Relaxed structures: Ca2CdTeO6

In Ca2CdTeO6, every Te atom was replaced by S, Se or W. Each began in the structure of Ca2CdTeO6, and the atoms and the lattice relaxed within its symmetry.

Ca2CdTeO6 (R3), relaxed in LDA (GPAW):
{"group": "R3", "cell": {"a": 5.595, "c": 13.948}, "sites": [["Ca", "3a", 0, 0, 0.4728], ["Ca", "3a", 0, 0, 0.9781], ["Cd", "3a", 0, 0, 0.206], ["O", "9b", 0.0176, 0.4082, 0.4321], ["O", "9b", 0.0815, 0.6995, 0.2751], ["Te", "3a", 0, 0, 0.6945]]}

Ca2CdTeO6 (R3), relaxed in r2SCAN+D3(BJ)-ATM (our DFT code):
{"group": "R3", "cell": {"a": 5.662, "c": 14.127}, "sites": [["Ca", "3a", 0, 0, 0.4724], ["Ca", "3a", 0, 0, 0.9769], ["Cd", "3a", 0, 0, 0.205], ["O", "9b", 0.0199, 0.4096, 0.4321], ["O", "9b", 0.0825, 0.7008, 0.2759], ["Te", "3a", 0, 0, 0.6944]]}

Ca2CdTeO6 (R3), relaxed in SCAN+rVV10 (VASP):
{"group": "R3", "cell": {"a": 5.676, "c": 14.108}, "sites": [["Ca", "3a", 0, 0, 0.4717], ["Ca", "3a", 0, 0, 0.9766], ["Cd", "3a", 0, 0, 0.2051], ["O", "9b", 0.0199, 0.4102, 0.4324], ["O", "9b", 0.0832, 0.7011, 0.2759], ["Te", "3a", 0, 0, 0.6945]]}

Ca2CdTeO6 (R3), relaxed in B1WC (VASP):
{"group": "R3", "cell": {"a": 5.639, "c": 14.146}, "sites": [["Ca", "3a", 0, 0, 0.0215], ["Ca", "3a", 0, 0, 0.5266], ["Cd", "3a", 0, 0, 0.7945], ["O", "9b", 0.0329, 0.749, 0.3908], ["O", "9b", 0.0759, 0.3534, 0.902], ["Te", "3a", 0, 0, 0.306]]}

Ca2CdTeO6 (R3), relaxed in HSE06 (our DFT code):
{"group": "R3", "cell": {"a": 5.659, "c": 14.318}, "sites": [["Ca", "3a", 0, 0, 0.4745], ["Ca", "3a", 0, 0, 0.9801], ["Cd", "3a", 0, 0, 0.2062], ["O", "9b", 0.0217, 0.4094, 0.4302], ["O", "9b", 0.0825, 0.6993, 0.276], ["Te", "3a", 0, 0, 0.6935]]}

Ca2CdSO6 (R-3), relaxed in PBEsol (our DFT code):
{"group": "R-3", "cell": {"a": 5.5, "c": 12.672}, "sites": [["Ca", "6c", 0, 0, 0.2409], ["Cd", "3b", 0, 0, 0.5], ["O", "18f", 0.0513, 0.7792, 0.0769], ["S", "3a", 0, 0, 0]]}

Ca2CdSO6 (R-3), relaxed in LDA (GPAW):
{"group": "R-3", "cell": {"a": 5.441, "c": 12.512}, "sites": [["Ca", "6c", 0, 0, 0.2421], ["Cd", "3b", 0, 0, 0.5], ["O", "18f", 0.0534, 0.7799, 0.0772], ["S", "3a", 0, 0, 0]]}

Ca2CdSO6 (R-3), relaxed in r2SCAN+D3(BJ)-ATM (our DFT code):
{"group": "R-3", "cell": {"a": 5.489, "c": 12.699}, "sites": [["Ca", "6c", 0, 0, 0.2421], ["Cd", "3b", 0, 0, 0.5], ["O", "18f", 0.0552, 0.782, 0.0763], ["S", "3a", 0, 0, 0]]}

Ca2CdSO6 (R-3), relaxed in SCAN+rVV10 (VASP):
{"group": "R-3", "cell": {"a": 5.497, "c": 12.71}, "sites": [["Ca", "6c", 0, 0, 0.2426], ["Cd", "3b", 0, 0, 0.5], ["O", "18f", 0.0553, 0.7825, 0.0762], ["S", "3a", 0, 0, 0]]}

Ca2CdSO6 (R-3), relaxed in B1WC (VASP):
{"group": "R-3", "cell": {"a": 5.469, "c": 12.652}, "sites": [["Ca", "6c", 0, 0, 0.2414], ["Cd", "3b", 0, 0, 0.5], ["O", "18f", 0.0535, 0.7821, 0.0761], ["S", "3a", 0, 0, 0]]}

Ca2CdSO6 (R-3), relaxed in HSE06 (our DFT code):
{"group": "R-3", "cell": {"a": 5.49, "c": 12.753}, "sites": [["Ca", "6c", 0, 0, 0.2409], ["Cd", "3b", 0, 0, 0.5], ["O", "18f", 0.0543, 0.783, 0.0757], ["S", "3a", 0, 0, 0]]}

Ca2CdSeO6 (R-3), relaxed in PBEsol (our DFT code):
{"group": "R-3", "cell": {"a": 5.635, "c": 13.069}, "sites": [["Ca", "6c", 0, 0, 0.2371], ["Cd", "3b", 0, 0, 0.5], ["O", "18f", 0.0467, 0.7642, 0.0807], ["Se", "3a", 0, 0, 0]]}

Ca2CdSeO6 (R-3), relaxed in LDA (GPAW):
{"group": "R-3", "cell": {"a": 5.579, "c": 12.89}, "sites": [["Ca", "6c", 0, 0, 0.2385], ["Cd", "3b", 0, 0, 0.5], ["O", "18f", 0.0486, 0.7644, 0.0811], ["Se", "3a", 0, 0, 0]]}

Ca2CdSeO6 (R-3), relaxed in r2SCAN+D3(BJ)-ATM (our DFT code):
{"group": "R-3", "cell": {"a": 5.624, "c": 13.063}, "sites": [["Ca", "6c", 0, 0, 0.2389], ["Cd", "3b", 0, 0, 0.5], ["O", "18f", 0.0497, 0.7669, 0.0799], ["Se", "3a", 0, 0, 0]]}

Ca2CdSeO6 (R-3), relaxed in SCAN+rVV10 (VASP):
{"group": "R-3", "cell": {"a": 5.641, "c": 13.075}, "sites": [["Ca", "6c", 0, 0, 0.2389], ["Cd", "3b", 0, 0, 0.5], ["O", "18f", 0.0499, 0.7667, 0.0801], ["Se", "3a", 0, 0, 0]]}

Ca2CdSeO6 (R-3), relaxed in B1WC (VASP):
{"group": "R-3", "cell": {"a": 5.61, "c": 13.043}, "sites": [["Ca", "6c", 0, 0, 0.2376], ["Cd", "3b", 0, 0, 0.5], ["O", "18f", 0.0479, 0.7665, 0.0798], ["Se", "3a", 0, 0, 0]]}

Ca2CdSeO6 (R-3), relaxed in HSE06 (our DFT code):
{"group": "R-3", "cell": {"a": 5.625, "c": 13.138}, "sites": [["Ca", "6c", 0, 0, 0.2372], ["Cd", "3b", 0, 0, 0.5], ["O", "18f", 0.0485, 0.768, 0.0791], ["Se", "3a", 0, 0, 0]]}

Ca2CdWO6 (R3), relaxed in LDA (GPAW):
{"group": "R3", "cell": {"a": 5.555, "c": 14.055}, "sites": [["Ca", "3a", 0, 0, 0.0194], ["Ca", "3a", 0, 0, 0.522], ["Cd", "3a", 0, 0, 0.7925], ["O", "9b", 0.0286, 0.7454, 0.3929], ["O", "9b", 0.0747, 0.352, 0.9037], ["W", "3a", 0, 0, 0.3033]]}

Ca2CdWO6 (R3), relaxed in r2SCAN+D3(BJ)-ATM (our DFT code):
{"group": "R3", "cell": {"a": 5.627, "c": 14.23}, "sites": [["Ca", "3a", 0, 0, 0.4776], ["Ca", "3a", 0, 0, 0.9796], ["Cd", "3a", 0, 0, 0.207], ["O", "9b", 0.0206, 0.4096, 0.4297], ["O", "9b", 0.0799, 0.6961, 0.2745], ["W", "3a", 0, 0, 0.6964]]}

Ca2CdWO6 (R3), relaxed in SCAN+rVV10 (VASP):
{"group": "R3", "cell": {"a": 5.64, "c": 14.211}, "sites": [["Ca", "3a", 0, 0, 0.0212], ["Ca", "3a", 0, 0, 0.5232], ["Cd", "3a", 0, 0, 0.7939], ["O", "9b", 0.0306, 0.7474, 0.3919], ["O", "9b", 0.0767, 0.3537, 0.9031], ["W", "3a", 0, 0, 0.3035]]}

Ca2CdWO6 (R3), relaxed in B1WC (VASP):
{"group": "R3", "cell": {"a": 5.609, "c": 14.255}, "sites": [["Ca", "3a", 0, 0, 0.0193], ["Ca", "3a", 0, 0, 0.5216], ["Cd", "3a", 0, 0, 0.793], ["O", "9b", 0.0287, 0.7462, 0.3923], ["O", "9b", 0.0756, 0.3536, 0.9041], ["W", "3a", 0, 0, 0.304]]}

Ca2CdWO6 (R3), relaxed in HSE06 (our DFT code):
{"group": "R3", "cell": {"a": 5.631, "c": 14.408}, "sites": [["Ca", "3a", 0, 0, 0.0184], ["Ca", "3a", 0, 0, 0.5201], ["Cd", "3a", 0, 0, 0.7909], ["O", "9b", 0.0282, 0.7466, 0.3923], ["O", "9b", 0.0768, 0.3566, 0.9056], ["W", "3a", 0, 0, 0.3041]]}

Ca2CdSeO6 (R3), held on the lattice of Ca2CdTeO6, relaxed in r2SCAN (our DFT code):
{"group": "R3", "cell": {"a": 5.672, "c": 14.21}, "sites": [["Ca", "3a", 0, 0, 0.4732], ["Ca", "3a", 0, 0, 0.9779], ["Cd", "3a", 0, 0, 0.2083], ["O", "9b", 0.0377, 0.4279, 0.4279], ["O", "9b", 0.0962, 0.7056, 0.2789], ["Se", "3a", 0, 0, 0.6931]]}

Ca2CdSeO6 (R3), held on the lattice of Ca2CdTeO6, relaxed in PBEsol (our DFT code):
{"group": "R3", "cell": {"a": 5.658, "c": 14.241}, "sites": [["Ca", "3a", 0, 0, 0.0187], ["Ca", "3a", 0, 0, 0.5251], ["Cd", "3a", 0, 0, 0.7885], ["O", "9b", 0.0329, 0.7585, 0.3894], ["O", "9b", 0.0901, 0.3695, 0.9066], ["Se", "3a", 0, 0, 0.3071]]}

Ca2CdSeO6 (R3), held on the lattice of Ca2CdTeO6, relaxed in LDA (GPAW):
{"group": "R3", "cell": {"a": 5.596, "c": 13.947}, "sites": [["Ca", "3a", 0, 0, 0.4729], ["Ca", "3a", 0, 0, 0.9777], ["Cd", "3a", 0, 0, 0.2077], ["O", "9b", 0.0331, 0.4247, 0.4291], ["O", "9b", 0.0939, 0.705, 0.2779], ["Se", "3a", 0, 0, 0.6934]]}

Ca2CdSeO6 (R3), held on the lattice of Ca2CdTeO6, relaxed in r2SCAN+D3(BJ)-ATM (our DFT code):
{"group": "R3", "cell": {"a": 5.662, "c": 14.126}, "sites": [["Ca", "3a", 0, 0, 0.0236], ["Ca", "3a", 0, 0, 0.5276], ["Cd", "3a", 0, 0, 0.7928], ["O", "9b", 0.0402, 0.7635, 0.3875], ["O", "9b", 0.0951, 0.3706, 0.9046], ["Se", "3a", 0, 0, 0.3066]]}

Ca2CdSeO6 (R3), held on the lattice of Ca2CdTeO6, relaxed in SCAN+rVV10 (VASP):
{"group": "R3", "cell": {"a": 5.677, "c": 14.104}, "sites": [["Ca", "3a", 0, 0, 0.4719], ["Ca", "3a", 0, 0, 0.9739], ["Cd", "3a", 0, 0, 0.2053], ["O", "9b", 0.036, 0.4285, 0.4298], ["O", "9b", 0.0975, 0.7086, 0.2795], ["Se", "3a", 0, 0, 0.6938]]}

Ca2CdSeO6 (R3), held on the lattice of Ca2CdTeO6, relaxed in B1WC (VASP):
{"group": "R3", "cell": {"a": 5.639, "c": 14.146}, "sites": [["Ca", "3a", 0, 0, 0.0212], ["Ca", "3a", 0, 0, 0.5266], ["Cd", "3a", 0, 0, 0.7913], ["O", "9b", 0.0377, 0.7629, 0.3878], ["O", "9b", 0.0941, 0.3712, 0.9058], ["Se", "3a", 0, 0, 0.3072]]}

Ca2CdSeO6 (R3), held on the lattice of Ca2CdTeO6, relaxed in HSE06 (our DFT code):
{"group": "R3", "cell": {"a": 5.659, "c": 14.319}, "sites": [["Ca", "3a", 0, 0, 0.475], ["Ca", "3a", 0, 0, 0.9823], ["Cd", "3a", 0, 0, 0.2141], ["O", "9b", 0.0418, 0.4271, 0.425], ["O", "9b", 0.0953, 0.7009, 0.2782], ["Se", "3a", 0, 0, 0.6921]]}
